Relaxed structures: Sn4Ge4SeSTe6

Biaxial strain was applied to Sn4Ge4SeSTe6 in the (001) plane. Positive strain is tensile. Indices refer to the conventional cell of the ordered crystal (Pm). On the hexagonal axes of the simpler crystal in which Se and S aren't told apart, (001) is of the type {0001}. The atoms and the rest of the lattice relaxed, so that the only stress is the imposed one.

Sn4Ge4SeSTe6 (Pm), relaxed in HSE06 (VASP):
{"group": "Pm", "cell": {"a": 7.344, "b": 4.242, "c": 14.853, "beta": 99.43}, "sites": [["Ge", "1a", 0.0043, 0, 0.0073], ["Ge", "1a", 0.7507, 0, 0.2491], ["Ge", "1b", 0.2473, 0.5, 0.2495], ["Ge", "1b", 0.501, 0.5, 0.0058], ["S", "1a", 0.6215, 0, 0.871], ["Se", "1b", 0.1281, 0.5, 0.8775], ["Sn", "1a", 0.2696, 0, 0.7822], ["Sn", "1a", 0.5042, 0, 0.5074], ["Sn", "1b", 0.0006, 0.5, 0.5092], ["Sn", "1b", 0.7523, 0.5, 0.7846], ["Te", "1a", 0.116, 0, 0.3482], ["Te", "1a", 0.3694, 0, 0.1051], ["Te", "1a", 0.8741, 0, 0.6251], ["Te", "1b", 0.3752, 0.5, 0.6233], ["Te", "1b", 0.616, 0.5, 0.3477], ["Te", "1b", 0.8698, 0.5, 0.1067]]}

Sn4Ge4SeSTe6 (Pm), relaxed in r2SCAN (VASP):
{"group": "Pm", "cell": {"a": 7.362, "b": 4.249, "c": 15.035, "beta": 99.38}, "sites": [["Ge", "1a", 0.0047, 0, 0.0089], ["Ge", "1a", 0.7508, 0, 0.2504], ["Ge", "1b", 0.248, 0.5, 0.2509], ["Ge", "1b", 0.5008, 0.5, 0.007], ["S", "1a", 0.6209, 0, 0.869], ["Se", "1b", 0.1277, 0.5, 0.8759], ["Sn", "1a", 0.2694, 0, 0.7824], ["Sn", "1a", 0.5042, 0, 0.5084], ["Sn", "1b", 0.0011, 0.5, 0.5101], ["Sn", "1b", 0.7527, 0.5, 0.7848], ["Te", "1a", 0.1159, 0, 0.3478], ["Te", "1a", 0.3693, 0, 0.1046], ["Te", "1a", 0.874, 0, 0.6242], ["Te", "1b", 0.3751, 0.5, 0.6225], ["Te", "1b", 0.6159, 0.5, 0.3472], ["Te", "1b", 0.8694, 0.5, 0.1059]]}

Sn4Ge4SeSTe6 (Pm), -2% biaxial strain in the (001) plane, relaxed in HSE06 (VASP):
{"group": "Pm", "cell": {"a": 7.197, "b": 4.158, "c": 15.252, "beta": 98.96}, "sites": [["Ge", "1a", 0.0033, 0, 0.0086], ["Ge", "1a", 0.7505, 0, 0.249], ["Ge", "1b", 0.2485, 0.5, 0.2491], ["Ge", "1b", 0.5027, 0.5, 0.0068], ["S", "1a", 0.622, 0, 0.8708], ["Se", "1b", 0.127, 0.5, 0.8779], ["Sn", "1a", 0.2688, 0, 0.7829], ["Sn", "1a", 0.5041, 0, 0.5086], ["Sn", "1b", 0.0015, 0.5, 0.5101], ["Sn", "1b", 0.7536, 0.5, 0.7847], ["Te", "1a", 0.1156, 0, 0.3463], ["Te", "1a", 0.3689, 0, 0.1045], ["Te", "1a", 0.874, 0, 0.6246], ["Te", "1b", 0.3747, 0.5, 0.623], ["Te", "1b", 0.6154, 0.5, 0.3462], ["Te", "1b", 0.8694, 0.5, 0.1069]]}

Sn4Ge4SeSTe6 (Pm), -2% biaxial strain in the (001) plane, relaxed in PBEsol (GPAW):
{"group": "Pm", "cell": {"a": 7.157, "b": 4.131, "c": 14.521, "beta": 99.42}, "sites": [["Ge", "1a", 0.7482, 0, 0.2433], ["Ge", "1a", 0.9994, 0, 0.0019], ["Ge", "1b", 0.2461, 0.5, 0.2439], ["Ge", "1b", 0.5018, 0.5, 0.0003], ["S", "1a", 0.6264, 0, 0.8802], ["Se", "1b", 0.1284, 0.5, 0.8829], ["Sn", "1a", 0.269, 0, 0.7795], ["Sn", "1a", 0.5033, 0, 0.5031], ["Sn", "1b", 0.7517, 0.5, 0.7832], ["Sn", "1b", 0.9984, 0.5, 0.5056], ["Te", "1a", 0.117, 0, 0.3508], ["Te", "1a", 0.3702, 0, 0.107], ["Te", "1a", 0.8763, 0, 0.6316], ["Te", "1b", 0.3765, 0.5, 0.6276], ["Te", "1b", 0.6169, 0.5, 0.3498], ["Te", "1b", 0.8703, 0.5, 0.1094]]}

Sn4Ge4SeSTe6 (Pm), -2% biaxial strain in the (001) plane, relaxed in r2SCAN (VASP):
{"group": "Pm", "cell": {"a": 7.215, "b": 4.165, "c": 15.476, "beta": 98.9}, "sites": [["Ge", "1a", 0.0032, 0, 0.0098], ["Ge", "1a", 0.751, 0, 0.2501], ["Ge", "1b", 0.2493, 0.5, 0.2502], ["Ge", "1b", 0.5028, 0.5, 0.0084], ["S", "1a", 0.6214, 0, 0.8688], ["Se", "1b", 0.1265, 0.5, 0.8764], ["Sn", "1a", 0.2685, 0, 0.7834], ["Sn", "1a", 0.5044, 0, 0.5099], ["Sn", "1b", 0.0021, 0.5, 0.5112], ["Sn", "1b", 0.7538, 0.5, 0.785], ["Te", "1a", 0.1156, 0, 0.3455], ["Te", "1a", 0.3685, 0, 0.1038], ["Te", "1a", 0.8738, 0, 0.6237], ["Te", "1b", 0.3746, 0.5, 0.6223], ["Te", "1b", 0.6155, 0.5, 0.3454], ["Te", "1b", 0.869, 0.5, 0.1061]]}

Sn4Ge4SeSTe6 (Pm), -1% biaxial strain in the (001) plane, relaxed in HSE06 (VASP):
{"group": "Pm", "cell": {"a": 7.27, "b": 4.2, "c": 15.04, "beta": 99.19}, "sites": [["Ge", "1a", 0.0038, 0, 0.0079], ["Ge", "1a", 0.7506, 0, 0.2492], ["Ge", "1b", 0.2482, 0.5, 0.2493], ["Ge", "1b", 0.5023, 0.5, 0.0062], ["S", "1a", 0.6216, 0, 0.8708], ["Se", "1b", 0.1274, 0.5, 0.8777], ["Sn", "1a", 0.2689, 0, 0.7824], ["Sn", "1a", 0.5038, 0, 0.5079], ["Sn", "1b", 0.0011, 0.5, 0.5095], ["Sn", "1b", 0.753, 0.5, 0.7845], ["Te", "1a", 0.1158, 0, 0.3475], ["Te", "1a", 0.3693, 0, 0.1049], ["Te", "1a", 0.8738, 0, 0.6249], ["Te", "1b", 0.3748, 0.5, 0.6232], ["Te", "1b", 0.6157, 0.5, 0.3472], ["Te", "1b", 0.8696, 0.5, 0.1069]]}

Sn4Ge4SeSTe6 (Pm), -1% biaxial strain in the (001) plane, relaxed in PBEsol (GPAW):
{"group": "Pm", "cell": {"a": 7.23, "b": 4.173, "c": 14.376, "beta": 99.63}, "sites": [["Ge", "1a", 0.7481, 0, 0.2434], ["Ge", "1a", 0.9995, 0, 0.0016], ["Ge", "1b", 0.2456, 0.5, 0.244], ["Ge", "1b", 0.5009, 0.5, 0.0001], ["S", "1a", 0.6264, 0, 0.8799], ["Se", "1b", 0.1287, 0.5, 0.8827], ["Sn", "1a", 0.2693, 0, 0.7797], ["Sn", "1a", 0.5034, 0, 0.503], ["Sn", "1b", 0.7516, 0.5, 0.7833], ["Sn", "1b", 0.9981, 0.5, 0.5054], ["Te", "1a", 0.1172, 0, 0.3512], ["Te", "1a", 0.3704, 0, 0.1072], ["Te", "1a", 0.8766, 0, 0.6315], ["Te", "1b", 0.3767, 0.5, 0.6277], ["Te", "1b", 0.6171, 0.5, 0.3502], ["Te", "1b", 0.8703, 0.5, 0.1093]]}

Sn4Ge4SeSTe6 (Pm), -1% biaxial strain in the (001) plane, relaxed in r2SCAN (VASP):
{"group": "Pm", "cell": {"a": 7.289, "b": 4.207, "c": 15.238, "beta": 99.14}, "sites": [["Ge", "1a", 0.004, 0, 0.0093], ["Ge", "1a", 0.7509, 0, 0.2502], ["Ge", "1b", 0.2488, 0.5, 0.2506], ["Ge", "1b", 0.502, 0.5, 0.0076], ["S", "1a", 0.6211, 0, 0.8689], ["Se", "1b", 0.1269, 0.5, 0.8761], ["Sn", "1a", 0.2689, 0, 0.7828], ["Sn", "1a", 0.5042, 0, 0.509], ["Sn", "1b", 0.0016, 0.5, 0.5106], ["Sn", "1b", 0.7532, 0.5, 0.7848], ["Te", "1a", 0.1158, 0, 0.3468], ["Te", "1a", 0.369, 0, 0.1043], ["Te", "1a", 0.8738, 0, 0.624], ["Te", "1b", 0.3748, 0.5, 0.6224], ["Te", "1b", 0.6158, 0.5, 0.3465], ["Te", "1b", 0.8692, 0.5, 0.1061]]}

Sn4Ge4SeSTe6 (Pm), +1% biaxial strain in the (001) plane, relaxed in HSE06 (VASP):
{"group": "Pm", "cell": {"a": 7.417, "b": 4.285, "c": 14.682, "beta": 99.7}, "sites": [["Ge", "1a", 0.0037, 0, 0.0071], ["Ge", "1a", 0.7502, 0, 0.2491], ["Ge", "1b", 0.2463, 0.5, 0.2493], ["Ge", "1b", 0.4987, 0.5, 0.005], ["S", "1a", 0.6214, 0, 0.8711], ["Se", "1b", 0.13, 0.5, 0.8776], ["Sn", "1a", 0.2699, 0, 0.7821], ["Sn", "1a", 0.5043, 0, 0.5071], ["Sn", "1b", 0.0003, 0.5, 0.5089], ["Sn", "1b", 0.7517, 0.5, 0.7848], ["Te", "1a", 0.1164, 0, 0.3489], ["Te", "1a", 0.3694, 0, 0.1053], ["Te", "1a", 0.8747, 0, 0.6255], ["Te", "1b", 0.3763, 0.5, 0.6234], ["Te", "1b", 0.6165, 0.5, 0.3481], ["Te", "1b", 0.8702, 0.5, 0.1066]]}

Sn4Ge4SeSTe6 (Pm), +1% biaxial strain in the (001) plane, relaxed in PBEsol (GPAW):
{"group": "Pm", "cell": {"a": 7.377, "b": 4.258, "c": 14.096, "beta": 100.19}, "sites": [["Ge", "1a", 0.7458, 0, 0.2433], ["Ge", "1a", 0.9969, 0, 0.0005], ["Ge", "1b", 0.2413, 0.5, 0.2438], ["Ge", "1b", 0.4959, 0.5, 0.9996], ["S", "1a", 0.6291, 0, 0.8796], ["Se", "1b", 0.1324, 0.5, 0.8824], ["Sn", "1a", 0.27, 0, 0.7798], ["Sn", "1a", 0.5033, 0, 0.5028], ["Sn", "1b", 0.7506, 0.5, 0.7837], ["Sn", "1b", 0.9966, 0.5, 0.5049], ["Te", "1a", 0.1186, 0, 0.3522], ["Te", "1a", 0.3714, 0, 0.1077], ["Te", "1a", 0.8789, 0, 0.6319], ["Te", "1b", 0.379, 0.5, 0.628], ["Te", "1b", 0.6184, 0.5, 0.3508], ["Te", "1b", 0.8719, 0.5, 0.109]]}

Sn4Ge4SeSTe6 (Pm), +1% biaxial strain in the (001) plane, relaxed in r2SCAN (VASP):
{"group": "Pm", "cell": {"a": 7.436, "b": 4.292, "c": 14.853, "beta": 99.71}, "sites": [["Ge", "1a", 0.0043, 0, 0.0085], ["Ge", "1a", 0.7498, 0, 0.2504], ["Ge", "1b", 0.2455, 0.5, 0.251], ["Ge", "1b", 0.4976, 0.5, 0.0066], ["S", "1a", 0.6215, 0, 0.8688], ["Se", "1b", 0.1304, 0.5, 0.8757], ["Sn", "1a", 0.2702, 0, 0.782], ["Sn", "1a", 0.5045, 0, 0.5078], ["Sn", "1b", 0.0005, 0.5, 0.5099], ["Sn", "1b", 0.752, 0.5, 0.785], ["Te", "1a", 0.1162, 0, 0.3486], ["Te", "1a", 0.3695, 0, 0.1049], ["Te", "1a", 0.8749, 0, 0.6245], ["Te", "1b", 0.3766, 0.5, 0.6226], ["Te", "1b", 0.6164, 0.5, 0.3478], ["Te", "1b", 0.8702, 0.5, 0.1058]]}

Sn4Ge4SeSTe6 (Pm), +2% biaxial strain in the (001) plane, relaxed in HSE06 (VASP):
{"group": "Pm", "cell": {"a": 7.491, "b": 4.327, "c": 14.225, "beta": 100.91}, "sites": [["Ge", "1a", 0.7205, 0, 0.2409], ["Ge", "1a", 0.9573, 0, 0.9956], ["Ge", "1b", 0.2191, 0.5, 0.2417], ["Ge", "1b", 0.4707, 0.5, 0.0004], ["S", "1a", 0.6667, 0, 0.8844], ["Se", "1b", 0.149, 0.5, 0.8837], ["Sn", "1a", 0.2538, 0, 0.7739], ["Sn", "1a", 0.492, 0, 0.4987], ["Sn", "1b", 0.7527, 0.5, 0.7798], ["Sn", "1b", 0.9935, 0.5, 0.5017], ["Te", "1a", 0.1327, 0, 0.3556], ["Te", "1a", 0.3846, 0, 0.1126], ["Te", "1a", 0.8977, 0, 0.6326], ["Te", "1b", 0.3965, 0.5, 0.6292], ["Te", "1b", 0.6334, 0.5, 0.3557], ["Te", "1b", 0.8799, 0.5, 0.1136]]}

Sn4Ge4SeSTe6 (Pm), +2% biaxial strain in the (001) plane, relaxed in PBEsol (GPAW):
{"group": "Pm", "cell": {"a": 7.45, "b": 4.3, "c": 13.892, "beta": 100.61}, "sites": [["Ge", "1a", 0.7262, 0, 0.2382], ["Ge", "1a", 0.9629, 0, 0.9934], ["Ge", "1b", 0.2273, 0.5, 0.2399], ["Ge", "1b", 0.4786, 0.5, 0.9968], ["S", "1a", 0.6564, 0, 0.8863], ["Se", "1b", 0.1439, 0.5, 0.8868], ["Sn", "1a", 0.2555, 0, 0.7753], ["Sn", "1a", 0.4943, 0, 0.498], ["Sn", "1b", 0.7499, 0.5, 0.7799], ["Sn", "1b", 0.9939, 0.5, 0.5008], ["Te", "1a", 0.1308, 0, 0.3558], ["Te", "1a", 0.3837, 0, 0.1117], ["Te", "1a", 0.893, 0, 0.635], ["Te", "1b", 0.3924, 0.5, 0.632], ["Te", "1b", 0.6315, 0.5, 0.3561], ["Te", "1b", 0.8795, 0.5, 0.1139]]}

Sn4Ge4SeSTe6 (Pm), +2% biaxial strain in the (001) plane, relaxed in r2SCAN (VASP):
{"group": "Pm", "cell": {"a": 7.51, "b": 4.335, "c": 14.289, "beta": 100.99}, "sites": [["Ge", "1a", 0.7191, 0, 0.241], ["Ge", "1a", 0.9556, 0, 0.9961], ["Ge", "1b", 0.217, 0.5, 0.2421], ["Ge", "1b", 0.4682, 0.5, 0.0011], ["S", "1a", 0.6685, 0, 0.8835], ["Se", "1b", 0.1503, 0.5, 0.8828], ["Sn", "1a", 0.2544, 0, 0.7735], ["Sn", "1a", 0.4927, 0, 0.4988], ["Sn", "1b", 0.7538, 0.5, 0.7797], ["Sn", "1b", 0.9941, 0.5, 0.5019], ["Te", "1a", 0.1327, 0, 0.3559], ["Te", "1a", 0.384, 0, 0.1126], ["Te", "1a", 0.8986, 0, 0.6324], ["Te", "1b", 0.3979, 0.5, 0.6292], ["Te", "1b", 0.634, 0.5, 0.3561], ["Te", "1b", 0.8791, 0.5, 0.1133]]}

Sn4Ge4SeSTe6 (Pm), +2% biaxial strain in the (001) plane, other dimensions held, relaxed in HSE06 (VASP):
{"group": "Pm", "cell": {"a": 7.491, "b": 4.327, "c": 14.866, "beta": 99.61}, "sites": [["Ge", "1a", 0.0058, 0, 0.0087], ["Ge", "1a", 0.7512, 0, 0.2505], ["Ge", "1b", 0.2461, 0.5, 0.2509], ["Ge", "1b", 0.4978, 0.5, 0.0067], ["S", "1a", 0.6196, 0, 0.8687], ["Se", "1b", 0.1308, 0.5, 0.8764], ["Sn", "1a", 0.2705, 0, 0.783], ["Sn", "1a", 0.5047, 0, 0.5082], ["Sn", "1b", 0.0008, 0.5, 0.5102], ["Sn", "1b", 0.7511, 0.5, 0.7855], ["Te", "1a", 0.116, 0, 0.348], ["Te", "1a", 0.3691, 0, 0.1048], ["Te", "1a", 0.8738, 0, 0.6236], ["Te", "1b", 0.3762, 0.5, 0.6221], ["Te", "1b", 0.6163, 0.5, 0.3472], ["Te", "1b", 0.8704, 0.5, 0.1056]]}

Sn4Ge4SeSTe6 (Pm), +2% biaxial strain in the (001) plane, other dimensions held, relaxed in PBEsol (GPAW):
{"group": "Pm", "cell": {"a": 7.45, "b": 4.3, "c": 14.242, "beta": 100.05}, "sites": [["Ge", "1a", 0.0015, 0, 0.0031], ["Ge", "1a", 0.7477, 0, 0.2456], ["Ge", "1b", 0.2386, 0.5, 0.2451], ["Ge", "1b", 0.4918, 0.5, 0.0005], ["S", "1a", 0.6252, 0, 0.8765], ["Se", "1b", 0.1357, 0.5, 0.8811], ["Sn", "1a", 0.271, 0, 0.7801], ["Sn", "1a", 0.5045, 0, 0.5039], ["Sn", "1b", 0.749, 0.5, 0.7846], ["Sn", "1b", 0.9964, 0.5, 0.5062], ["Te", "1a", 0.1181, 0, 0.3515], ["Te", "1a", 0.3712, 0, 0.1075], ["Te", "1a", 0.8779, 0, 0.63], ["Te", "1b", 0.3799, 0.5, 0.6265], ["Te", "1b", 0.6185, 0.5, 0.3499], ["Te", "1b", 0.8732, 0.5, 0.108]]}

Sn4Ge4SeSTe6 (Pm), +2% biaxial strain in the (001) plane, other dimensions held, relaxed in r2SCAN (VASP):
{"group": "Pm", "cell": {"a": 7.51, "b": 4.335, "c": 15.042, "beta": 99.57}, "sites": [["Ge", "1a", 0.0051, 0, 0.0101], ["Ge", "1a", 0.7508, 0, 0.252], ["Ge", "1b", 0.2465, 0.5, 0.2523], ["Ge", "1b", 0.4977, 0.5, 0.008], ["S", "1a", 0.6199, 0, 0.8667], ["Se", "1b", 0.1302, 0.5, 0.8743], ["Sn", "1a", 0.2708, 0, 0.7831], ["Sn", "1a", 0.5052, 0, 0.5093], ["Sn", "1b", 0.0019, 0.5, 0.5111], ["Sn", "1b", 0.7525, 0.5, 0.7857], ["Te", "1a", 0.1155, 0, 0.3475], ["Te", "1a", 0.3686, 0, 0.1042], ["Te", "1a", 0.874, 0, 0.6227], ["Te", "1b", 0.3761, 0.5, 0.6213], ["Te", "1b", 0.6157, 0.5, 0.3469], ["Te", "1b", 0.8694, 0.5, 0.1048]]}
